Computed properties of YZrCu4Si4 (P4/mmm)

The starting structure is a calculated one, made by putting other elements into a structure from the Materials Project or the Crystallography Open Database and relaxing it with the learned potential PET-OMat.

We optimised the atoms and lattice with plane-wave PBEsol in our DFT code, keeping the symmetry. We then ran the hybrid HSE12s (our DFT code) on the result. For comparison we relaxed it with the machine-learned potential MACE-MPA-0 and the hybrid HSE06 (our DFT code).

Computing times, on virtual CPUs of a shared AMD EPYC server
Method | k-points | One run
PBEsol (our DFT code) | 8×8×3 | 22 s on 1 CPU
r2SCAN (our DFT code) | 8×8×3 | 22 s on 1 CPU
MS-B86bl (VASP) | 8×8×3 | not given
HSE12s (our DFT code) | 8×8×3 | 60 s on 4 CPUs
HSE06 (our DFT code) | 8×8×3 | 48 s on 4 CPUs
MACE-MPA-0 | n/a | under 1 s on 1 CPU
One run is the wall time to compute the 10-atom cell from scratch, at fixed geometry with those k-points, plus any analysis of its bands, orbitals and charges, which differs between methods.

HSE12s tends to make a metal's bands too wide and its moments too large, so a GGA is often nearer to measurement. HSE06 tends to make a metal's bands too wide and its moments too large, so a GGA is often nearer to measurement. HSE12s is a refit of the screened hybrid HSE06, with more exact exchange of half the range. The density of states is a broadened average over interpolated bands, and can be 20% or more from the value at the Fermi level itself.

The crystal is tetragonal (P4/mmm). Its primitive cell in POSCAR format:
YZrCu4Si4
1.0
3.8331 0 0
0 3.8331 0
0 0 9.9481
Si Cu Y Zr
4 4 1 1
Direct
0 0 0.385
0 0 0.615
0.5 0.5 0.1175
0.5 0.5 0.8825
0 0.5 0.2535
0 0.5 0.7465
0.5 0 0.2535
0.5 0 0.7465
0 0 0
0.5 0.5 0.5

At 0 K, PBEsol finds no imaginary vibration at the zone centre.

Method | Formation energy (eV/atom) | Bulk modulus (GPa) | Density of states within 0.4 eV of E_F (states/eV per atom) | Shear modulus (GPa)
PBEsol | −0.597 | 143 | 0.22 | 81
MACE-MPA-0 | −0.525 | 131 | n/a | 70
HSE12s | n/a | n/a | 0.17 | n/a
HSE06 | −0.553 | n/a | 0.18 | n/a